Crystal record: BaSrF2Cl2 (R-3m)

The starting structure is that of SrF2 (Fm-3m), with half of the Sr replaced by Ba and half of the F replaced by Cl in one ordered arrangement.

GPAW relaxed the cell in PBE, with GPAW's PBE PAW data sets, plane waves to 600 eV, Gaussian smearing of 0.02 eV. That geometry also served for the hybrid HSE06@PBE (GPAW) and PBEsol (VASP). A copy was also relaxed with the machine-learned potential PET-MAD-S 1.6.

Computing times, on virtual CPUs of a shared server
Method | k-points | One run
PBE (GPAW) | 7×7×7 | 6.1 min on 2 CPUs
PBEsol (VASP) | 7×7×7 | not given
HSE06@PBE (GPAW) | 4×4×4 | 15 min on 2 CPUs
PET-MAD-S 1.6 | n/a | under 1 s on 1 CPU
One run is the wall time to compute the 6-atom cell from scratch, at fixed geometry with those k-points, plus any analysis of its bands, orbitals and charges, which differs between methods.

A machine-learned potential finds that this structure, once disturbed, distorts and gains at least 132 meV per atom.

{"space_group": "R-3m (No. 166, hexagonal axes)", "abc_angstrom": [4.374, 4.374, 28.894], "angles": [90, 90, 120], "sites": [["F", "6c", 0, 0, 0.36], ["Cl", "6c", 0, 0, 0.1107], ["Sr", "3a", 0, 0, 0], ["Ba", "3b", 0, 0, 0.5]]}

Ba has 6 Cl at 3.00 Å; Sr has 2 Cl at 3.20 and 6 F at 2.64 Å.

Property | Method and value
Band gap (eV) | PBE gives 3.91, HSE06@PBE gives 6.04, PBEsol gives 3.82
Formation energy (eV/atom) | PBE gives −3.032, PET-MAD-S 1.6 gives −3.354
Volume per atom (Å³) | PBE gives 26.60, PET-MAD-S 1.6 gives 25.58
Bulk modulus (GPa) | PET-MAD-S 1.6 gives 30
Harmonic-mean electron mass (m_e) | PBEsol gives 1.087

In PBE the gap is direct; the valence edge is mainly F p; the conduction edge is mainly Ba d.

At 0 K, PET-MAD-S 1.6 finds it unstable, with imaginary vibration in a supercell of 24 atoms (down to 71i cm⁻¹).